CuAgC4N6 (Amm2)

CuAgC4N6 was derived from CuC2N3 (Cmcm) by making a 2 + 2 superlattice of Cu and Ag (001) planes.

Structure relaxed by HSE06+D3 in the program VASP. Relaxed separately: r2SCAN+D3(BJ) (VASP) and the machine-learned potential SevenNet-0+D3(BJ).

Computing times, on virtual CPUs of a shared Intel Xeon server
Method | k-points | One run
HSE06+D3 (VASP) | 5×5×1 | 34 min on 16 CPUs
r2SCAN+D3(BJ) (VASP) | 7×7×1 | 6 min on 8 CPUs
M11 (VASP) | 4×4×1 | 12 min on 16 CPUs
SevenNet-0+D3(BJ) | n/a | under 1 s on 1 CPU
One run is the wall time to compute the 24-atom cell from scratch, at fixed geometry with those k-points, plus any analysis of its bands, orbitals and charges, which differs between methods. Semilocal runs correct the energies, forces and stresses of HSE06+D3 (VASP) for a coarse k-mesh, and a single run's time leaves them out.

The formation energy's elemental references include diamond-cubic C. HSE06+D3 (VASP): In tests on layered crystals, this functional mostly had a layer's own lattice within 1%, but put the layers 2 to 3% too far apart. The HSE06+D3 k-mesh is coarse, which can put its gap about 0.05 eV off.

Property | Method and value
Band gap (eV) | HSE06+D3 gives 4.02, r2SCAN+D3(BJ) gives 2.47
Formation energy (eV/atom) | r2SCAN+D3(BJ) gives 0.303, SevenNet-0+D3(BJ) gives 0.305
Volume per atom (Å³) | HSE06+D3 gives 15.04, r2SCAN+D3(BJ) gives 13.07, SevenNet-0+D3(BJ) gives 13.74
Harmonic-mean electron mass (m_e) | r2SCAN+D3(BJ) gives 0.388

In HSE06+D3 the gap is indirect; the valence edge is mainly N p and Cu d. M11 typically makes a semiconductor's gap 4.2 eV too wide. The hybrid M11 in the program VASP disagrees on the band gap, giving 8.97 eV. EV93 in the program VASP disagrees on the harmonic-mean electron mass, giving 0.508 m_e.

At 0 K, SevenNet-0+D3(BJ) finds it unstable, with imaginary vibration at the zone centre (down to 57i cm⁻¹). In r2SCAN+D3(BJ) it is unstable against its elements.

Orthorhombic, Amm2 (No. 38), with a = 31.796 Å, b = 3.603 Å, c = 6.300 Å
C 4c (0.4641, 0, 0.773), 4c (0.0360, 0, 0.840), 4c (0.2812, 0, 0.194), 4c (0.2093, 0, 0.193)
N 2b (1/2, 0, 0.681), 2a (0, 0, 0.748), 4c (0.2452, 0, 0.285), 4c (0.4298, 0, 0.837), 4c (0.0703, 0, 0.903), 4c (0.3155, 0, 0.130), 4c (0.1750, 0, 0.129)
Ag 4c (0.3727, 0, 0.984)
Cu 4c (0.1227, 0, 0.016)